Relaxed structures: SnO2

Biaxial strain was applied to SnO2 in the (001) plane. Positive strain is tensile. The atoms and the rest of the lattice relaxed, so that the only stress is the imposed one.

SnO2 (P42/mnm), relaxed in AM05+SOC (VASP):
{"group": "P4_2/mnm", "cell": {"a": 4.783, "c": 3.211}, "sites": [["O", "4f", 0.1936, 0.8064, 0.5], ["Sn", "2a", 0, 0, 0]]}

SnO2 (P42/mnm), -1% biaxial strain in the (001) plane, relaxed in AM05+SOC (VASP):
{"group": "P4_2/mnm", "cell": {"a": 4.735, "c": 3.235}, "sites": [["O", "4f", 0.1935, 0.8065, 0.5], ["Sn", "2a", 0, 0, 0]]}

SnO2 (P42/mnm), -1% biaxial strain in the (001) plane, relaxed in r2SCAN (VASP):
{"group": "P4_2/mnm", "cell": {"a": 4.713, "c": 3.222}, "sites": [["O", "4f", 0.194, 0.806, 0.5], ["Sn", "2a", 0, 0, 0]]}

SnO2 (P42/mnm), -1% biaxial strain in the (001) plane, relaxed in PBEsol+D3 (SIESTA):
{"group": "P4_2/mnm", "cell": {"a": 4.742, "c": 3.28}, "sites": [["O", "4f", 0.1928, 0.8072, 0.5], ["Sn", "2a", 0, 0, 0]]}

SnO2 (P42/mnm), -2% biaxial strain in the (001) plane, relaxed in PBEsol (Quantum ESPRESSO):
{"group": "P4_2/mnm", "cell": {"a": 4.675, "c": 3.263}, "sites": [["O", "4f", 0.1933, 0.8067, 0.5], ["Sn", "2a", 0, 0, 0]]}

SnO2 (P42/mnm), -2% biaxial strain in the (001) plane, relaxed in AM05+SOC (VASP):
{"group": "P4_2/mnm", "cell": {"a": 4.687, "c": 3.26}, "sites": [["O", "4f", 0.1932, 0.8068, 0.5], ["Sn", "2a", 0, 0, 0]]}

SnO2 (P42/mnm), -2% biaxial strain in the (001) plane, relaxed in r2SCAN (VASP):
{"group": "P4_2/mnm", "cell": {"a": 4.665, "c": 3.248}, "sites": [["O", "4f", 0.1937, 0.8063, 0.5], ["Sn", "2a", 0, 0, 0]]}

SnO2 (P42/mnm), -2% biaxial strain in the (001) plane, relaxed in PBEsol+D3 (SIESTA):
{"group": "P4_2/mnm", "cell": {"a": 4.694, "c": 3.306}, "sites": [["O", "4f", 0.1924, 0.8076, 0.5], ["Sn", "2a", 0, 0, 0]]}

SnO2 (P42/mnm), -3% biaxial strain in the (001) plane, relaxed in AM05+SOC (VASP):
{"group": "P4_2/mnm", "cell": {"a": 4.64, "c": 3.288}, "sites": [["O", "4f", 0.1928, 0.8072, 0.5], ["Sn", "2a", 0, 0, 0]]}

SnO2 (P42/mnm), -3% biaxial strain in the (001) plane, relaxed in r2SCAN (VASP):
{"group": "P4_2/mnm", "cell": {"a": 4.618, "c": 3.275}, "sites": [["O", "4f", 0.1933, 0.8067, 0.5], ["Sn", "2a", 0, 0, 0]]}

SnO2 (P42/mnm), -3% biaxial strain in the (001) plane, relaxed in PBEsol+D3 (SIESTA):
{"group": "P4_2/mnm", "cell": {"a": 4.646, "c": 3.335}, "sites": [["O", "4f", 0.1919, 0.8081, 0.5], ["Sn", "2a", 0, 0, 0]]}

SnO2 (P42/mnm), -3% biaxial strain in the (001) plane, other dimensions held, relaxed in PBEsol (Quantum ESPRESSO):
{"group": "P4_2/mnm", "cell": {"a": 4.628, "c": 3.213}, "sites": [["O", "4f", 0.1938, 0.8062, 0.5], ["Sn", "2a", 0, 0, 0]]}

SnO2 (P42/mnm), -3% biaxial strain in the (001) plane, other dimensions held, relaxed in AM05+SOC (VASP):
{"group": "P4_2/mnm", "cell": {"a": 4.64, "c": 3.211}, "sites": [["O", "4f", 0.1939, 0.8061, 0.5], ["Sn", "2a", 0, 0, 0]]}

SnO2 (P42/mnm), -3% biaxial strain in the (001) plane, other dimensions held, relaxed in r2SCAN (VASP):
{"group": "P4_2/mnm", "cell": {"a": 4.618, "c": 3.199}, "sites": [["O", "4f", 0.1943, 0.8057, 0.5], ["Sn", "2a", 0, 0, 0]]}

SnO2 (P42/mnm), -3% biaxial strain in the (001) plane, other dimensions held, relaxed in PBEsol+D3 (SIESTA):
{"group": "P4_2/mnm", "cell": {"a": 4.646, "c": 3.256}, "sites": [["O", "4f", 0.193, 0.807, 0.5], ["Sn", "2a", 0, 0, 0]]}
